Computed properties of TiInN2 (P4/nmm)

This crystal was built from TiN (Fm-3m) by making a 2 + 2 superlattice of Ti and In (001) planes.

How was it computed?
Our DFT code relaxed the cell in r2SCAN, with our DFT code's soft PAW datasets, plane waves to 500 eV, Gaussian smearing of 0.1 eV. A copy was also relaxed with PBEsol (our DFT code) and the machine-learned potential PET-MAD-S 1.6.

Computing times, on virtual CPUs of a shared Intel Xeon (Granite Rapids) server
Method | k-points | One run
r2SCAN (our DFT code) | 12×12×4 | 99 s on 1 CPU
r2SCAN (VASP) | 12×12×4 | not given
PBEsol (our DFT code) | 12×12×4 | 48 s on 1 CPU
PET-MAD-S 1.6 | n/a | under 1 s on 1 CPU
One run is the wall time to compute the 8-atom cell from scratch, at fixed geometry with those k-points, plus any analysis of its bands, orbitals and charges, which differs between methods.

A machine-learned potential finds that this structure, once disturbed, distorts and gains at least 7 meV per atom. The density of states is a broadened average over interpolated bands, and can be 20% or more from the value at the Fermi level itself.

Where are the atoms?
The crystal is tetragonal (P4/nmm). Its primitive cell in extended XYZ format, in Å:
8
Lattice="3.1142 0 0 0 3.1142 0 0 0 9.2295" pbc="T T T"
N 1.557 1.557 9.125
N 1.557 1.557 4.724
N 0 0 2.412
N 0 0 6.813
In 0 0 9.166
In 1.557 1.557 2.371
Ti 0 0 4.775
Ti 1.557 1.557 6.762

What is known of its stability?
At 0 K, PBEsol finds no imaginary vibration at the zone centre.

What does the calculation predict?
Property | r2SCAN | PBEsol | PET-MAD-S 1.6
Formation energy (eV/atom) | −0.778 | −0.707 | −0.819
Volume per atom (Å³) | 11.19 | 11.05 | 11.20
Bulk modulus (GPa) | n/a | 211 | 208
Density of states within 0.4 eV of E_F (states/eV per atom) | 0.26 | 0.26 | n/a
Shear modulus (GPa) | n/a | 131 | 128
Debye temperature from elasticity (K) | n/a | 635 | 629

It has no band gap in r2SCAN, and the states at the Fermi level are mainly Ti d.